Crystal record: Al7NP6 (R3m)

Al7NP6 was derived from Ga7NP6 (R3m; itself made from GaP by substitution) by replacing Ga by Al.

Method
r2SCAN: meta-GGA DFT (VASP), gave the structure
HSE06: hybrid DFT (VASP), at the r2SCAN geometry
PBEsol: plane-wave DFT (VASP), relaxed for itself

Computing times, on virtual CPUs of a shared Intel Xeon server
Method | k-points | One run
r2SCAN (VASP) | 8×8×8 | 3.6 min on 6 CPUs
PBEsol (VASP) | 8×8×8 | 4.1 min on 2 CPUs
HSE06 (VASP) | 4×4×4 | 6.6 min on 16 CPUs
One run is the wall time to compute the 14-atom cell from scratch, at fixed geometry with those k-points, plus any analysis of its bands, orbitals and charges, which differs between methods.

A machine-learned potential finds that this structure, once disturbed, distorts and gains at least 32 meV per atom. The formation energy's elemental references include orthorhombic P.

Structure
The crystal is trigonal (R3m). Its primitive cell in extended XYZ format, in Å:
14
Lattice="-3.7686 0 0 1.8843 -3.2637 0 1.8843 1.0879 21.5892" pbc="T T T"
N 0 0 6.983
P 0 -2.176 19.342
P 0 0 16.139
P 1.884 -1.088 12.937
P 0 -2.176 9.736
P -1.884 -1.088 4.151
P 0 -2.176 0.955
Al 0 0 0.115
Al 0 0 18.501
Al 1.884 -1.088 15.298
Al 0 -2.176 12.097
Al 0 0 8.866
Al -1.884 -1.088 6.496
Al 0 -2.176 3.317

Stability
At 0 K, the machine-learned potential MACE-MPA-0 finds it unstable, with imaginary vibration in a supercell of 56 atoms (down to 74i cm⁻¹).

Properties
Band gap (eV): r2SCAN gives 1.18, HSE06 gives 1.53, PBEsol gives 0.74
Formation energy (eV/atom): r2SCAN gives −0.714, PBEsol gives −0.555
Volume per atom (Å³): r2SCAN gives 18.97, PBEsol gives 18.96
Harmonic-mean electron mass (m_e): r2SCAN gives 0.346, PBEsol gives 0.281
Harmonic-mean hole mass (m_e): r2SCAN gives 0.44, PBEsol gives 0.39

In r2SCAN the gap is direct; the valence edge is mainly P p; the conduction edge is mainly Al s and N s.